Crystal record: HfPtRhIn (F-43m)

HfPtRhIn was derived from HfRuRhIn (F-43m) by replacing Ru by Pt.

How was it computed?
Structure relaxed by r2SCAN in our DFT code. Relaxed separately: the hybrid HSE06 (our DFT code).

Computing times, on virtual CPUs of a shared AMD EPYC server
Method | k-points | One run
r2SCAN (our DFT code) | 11×11×11 | 41 s on 1 CPU
rSCAN (GPAW) | 11×11×11 | not given
HISS (our DFT code) | 9×9×9 | 37 s on 6 CPUs
HSE06 (our DFT code) | 9×9×9 | 38 s on 6 CPUs
PBEsol+DMFT (w2dynamics) | 16×16×16 | not given
One run is the wall time to compute the 4-atom cell from scratch, at fixed geometry with those k-points, plus any analysis of its bands, orbitals and charges, which differs between methods. DMFT's k-points and times are for primitive cells, which can have fewer atoms, and one run covers its bands and all the iterations of its loop.

A machine-learned potential finds that this structure, once disturbed, distorts and gains at least 17 meV per atom. The plasma energy is the unscreened one, from the bands' slopes on the Fermi surface, which was sampled on a fine grid of its own, and not on the k-mesh. It is not the plasmon's energy, which is shifted by transitions between bands. Among metals that have been measured, Drude fits to optical data mostly come within 10% of such values for simple and noble metals. They are up to about 40% lower for transition metals and their compounds, and lower still for strongly correlated ones. Spin-orbit coupling can matter with Hf and Pt: in tests on metals with 5d elements, it lowered the plasma energy by 5% typically and 17% at most. The product ρλ of resistivity and mean free path follows from the Fermi surface alone, which was sampled on a fine grid of its own, and not on the k-mesh. It assumes one mean free path λ for all electrons, and gives neither ρ nor λ by itself. The smaller it is, the less resistivity a thin film's or wire's surfaces add. As a guide to real films it is rough: among metals that have been measured, fits to resistivity against thickness match it for some, and are larger for most, at times tenfold. Spin-orbit coupling can matter with Hf and Pt: in tests on W and Pt, it raised ρλ by 10 to 25%. HSE06 tends to make a metal's bands too wide and its moments too large, so a GGA is often nearer to measurement.

Where are the atoms?
data_HfPtRhIn
_symmetry_space_group_name_H-M 'F-43m'
_symmetry_Int_Tables_number 216
_cell_length_a 6.511
_cell_length_b 6.511
_cell_length_c 6.511
_cell_angle_alpha 90
_cell_angle_beta 90
_cell_angle_gamma 90
loop_
_atom_site_label
_atom_site_fract_x
_atom_site_fract_y
_atom_site_fract_z
Pt1 0.25 0.25 0.25
Rh1 0.25 0.25 0.75
In1 0 0 0.5
Hf1 0 0 0

What is known of its stability?
At 0 K, r2SCAN finds no imaginary vibration at the zone centre, though PBEsol in our DFT code finds it unstable against strain.

What does the calculation predict?
Property | Method and value
Formation energy (eV/atom) | r2SCAN gives −0.851, HSE06 gives −0.951
Volume per atom (Å³) | r2SCAN gives 17.25, HSE06 gives 17.24
Drude plasma energy (mean over directions), in eV | r2SCAN gives 5.18
Resistivity times mean free path, ρλ (mean over directions), in 10⁻¹⁶ Ω m² | r2SCAN gives 11.0

It has no band gap in r2SCAN. It has none in HISS or HSE06 either. Dynamical mean-field theory (PBEsol+DMFT in w2dynamics; U = 4.5 eV and J = 0.67 eV on Rh d) describes the paramagnet at 600 K. Such results depend on U and J. The paramagnet is a Fermi liquid. It has a mass enhancement of 1.1 and no large unscreened d moment.